Relaxed structures: ZrTiPd2Si4

In ZrTiPd2Si4, one Si atom in 16 (site 1 of 4) was replaced by As or Bi. All runs used one cell of 32 atoms, in which the atoms and the lattice relaxed.

ZrTiPd2Si4 (Pm), relaxed in r2SCAN:
{"group": "Pm", "cell": {"a": 4.989, "b": 3.536, "c": 7.143, "beta": 93.49}, "sites": [["Pd", "1a", 0.1136, 0, 0.1624], ["Pd", "1b", 0.8886, 0.5, 0.8376], ["Si", "1a", 0.6498, 0, 0.0463], ["Si", "1a", 0.8701, 0, 0.5581], ["Si", "1b", 0.1242, 0.5, 0.423], ["Si", "1b", 0.3537, 0.5, 0.9733], ["Ti", "1b", 0.6189, 0.5, 0.3175], ["Zr", "1a", 0.3812, 0, 0.6817]]}

ZrTiPd2Si4 (Pm), relaxed in PBEsol:
{"group": "Pm", "cell": {"a": 4.99, "b": 3.503, "c": 7.056, "beta": 93.46}, "sites": [["Pd", "1a", 0.1123, 0, 0.1634], ["Pd", "1b", 0.8899, 0.5, 0.8353], ["Si", "1a", 0.6531, 0, 0.044], ["Si", "1a", 0.8685, 0, 0.5589], ["Si", "1b", 0.1256, 0.5, 0.4232], ["Si", "1b", 0.3511, 0.5, 0.9752], ["Ti", "1b", 0.6189, 0.5, 0.3183], ["Zr", "1a", 0.3807, 0, 0.6816]]}

As substituting for Si (site 1 of 4) in ZrTiPd2Si4 (Pm), 1 in 16, relaxed in r2SCAN:
32
Lattice="-4.7603 0 -7.0675 4.9455 7.096 -0.1526 4.9455 -7.096 -0.1526" pbc="T T T"
Si 3.361 -1.791 -7.102
Si 3.372 1.774 -7.1
Si -1.562 1.774 -6.962
Si -1.585 -1.757 -6.949
Pd 0.735 -5.322 -6.099
Pd 0.737 -1.757 -6.08
Pd 0.751 1.774 -6.125
Pd 0.737 5.305 -6.08
Zr 3.192 -3.539 -5.044
Zr 3.208 0.002 -5.035
Zr 3.208 3.546 -5.035
Zr -1.754 -0.009 -4.891
Si 5.704 -0.005 -4.177
Si 0.765 -0.079 -4.119
Si 0.765 3.627 -4.119
Si 0.759 -3.543 -4.024
Si 4.394 -1.781 -3.173
Si 4.401 1.774 -3.197
Si -0.551 -1.767 -3.021
As -0.563 1.774 -3.036
Ti 6.876 -1.79 -2.477
Ti 6.9 1.774 -2.476
Ti 1.931 -1.758 -2.324
Ti 1.92 1.774 -2.337
Pd 4.394 0.019 -1.321
Pd 4.394 3.529 -1.321
Pd 4.372 -3.454 -1.21
Pd -0.573 -0.094 -1.058
Si 6.688 -3.558 -0.557
Si 6.687 -0.004 -0.554
Si 6.687 3.552 -0.554
Si 1.742 0.01 -0.405

As substituting for Si (site 1 of 4) in ZrTiPd2Si4 (Pm), 1 in 16, relaxed in PBEsol:
32
Lattice="-4.7553 0 -6.9936 4.9449 7.0131 -0.1541 4.9449 -7.0131 -0.1541" pbc="T T T"
Si 3.378 -1.779 -7.047
Si 3.387 1.753 -7.04
Si -1.567 -1.728 -6.893
Si -1.534 1.753 -6.91
Pd 0.724 -5.26 -5.991
Pd 0.733 -1.752 -6.008
Pd 0.752 1.753 -6.034
Pd 0.733 5.258 -6.008
Zr 3.198 -3.504 -4.994
Zr 3.211 -0.004 -4.988
Zr 3.211 3.511 -4.988
Zr -1.747 -0.002 -4.84
Si 0.775 -0.069 -4.081
Si 5.714 -0.013 -4.148
Si 0.775 3.576 -4.081
Si 0.769 -3.494 -3.994
Si 4.397 1.753 -3.175
Si 4.387 -1.767 -3.146
Si -0.558 -1.739 -2.992
As -0.563 1.753 -2.997
Ti 6.877 -1.774 -2.459
Ti 6.901 1.753 -2.462
Ti 1.932 -1.733 -2.305
Ti 1.922 1.753 -2.322
Pd 4.405 0.016 -1.325
Pd 4.405 3.491 -1.325
Pd 4.374 -3.43 -1.214
Pd -0.57 -0.077 -1.06
Si 6.666 -3.526 -0.537
Si 6.672 -0.008 -0.54
Si 6.672 3.514 -0.54
Si 1.721 0.019 -0.383

Bi substituting for Si (site 1 of 4) in ZrTiPd2Si4 (Pm), 1 in 16, relaxed in r2SCAN:
32
Lattice="-4.7872 0 -7.117 4.9934 7.1484 -0.17 4.9934 -7.1484 -0.17" pbc="T T T"
Si 3.378 -1.804 -7.177
Si 3.4 1.787 -7.174
Si -1.616 -1.77 -7.007
Si -1.545 1.787 -7.001
Pd 0.763 -5.361 -6.176
Pd 0.767 -1.752 -6.178
Pd 0.763 1.787 -6.159
Pd 0.767 5.326 -6.178
Zr 3.215 -3.511 -5.144
Zr 3.27 -0.004 -5.114
Zr 3.27 3.578 -5.114
Zr -1.778 -0.063 -4.974
Si 0.816 -0.217 -4.233
Si 5.772 -0.002 -4.249
Si 0.816 3.791 -4.233
Si 0.778 -3.573 -4.079
Si 4.462 1.787 -3.266
Si 4.448 -1.78 -3.203
Si -0.545 -1.794 -3.033
Bi -0.579 1.787 -2.966
Ti 6.957 -1.776 -2.521
Ti 1.963 -1.798 -2.351
Ti 2.084 1.787 -2.385
Ti 6.829 1.787 -2.44
Pd 4.424 0.003 -1.339
Pd 4.424 3.571 -1.339
Pd 4.433 -3.398 -1.131
Pd 4.433 6.972 -1.131
Si 6.784 -3.6 -0.625
Si 6.722 0 -0.555
Si 6.722 3.574 -0.555
Si 1.79 0.026 -0.455

Bi substituting for Si (site 1 of 4) in ZrTiPd2Si4 (Pm), 1 in 16, relaxed in PBEsol:
32
Lattice="-4.7762 0 -7.0248 5.0013 7.0554 -0.1809 5.0013 -7.0554 -0.1809" pbc="T T T"
Si 3.398 -1.799 -7.115
Si 3.439 1.764 -7.116
Si -1.604 -1.729 -6.935
Si -1.484 1.764 -6.947
Pd 0.759 -5.292 -6.053
Pd 0.774 -1.749 -6.094
Pd 0.774 5.277 -6.094
Pd 0.779 1.764 -6.016
Zr 3.235 -3.481 -5.095
Zr 3.288 -0.013 -5.066
Zr 3.288 3.541 -5.066
Zr -1.766 -0.047 -4.914
Si 0.838 -0.196 -4.187
Si 5.801 -0.02 -4.235
Si 0.838 3.724 -4.187
Si 0.799 -3.508 -4.054
Si 4.485 1.764 -3.258
Si 4.456 -1.774 -3.18
Si -0.546 -1.754 -2.999
Bi -0.57 1.764 -2.905
Ti 6.976 -1.757 -2.516
Ti 2.106 1.764 -2.411
Ti 6.852 1.764 -2.448
Ti 1.974 -1.771 -2.335
Pd 4.448 0.005 -1.356
Pd 4.448 3.523 -1.356
Pd 4.436 -3.352 -1.12
Pd 4.436 6.88 -1.12
Si 6.772 -3.58 -0.633
Si 6.713 0.001 -0.55
Si 1.771 0.053 -0.453
Si 6.713 3.527 -0.55
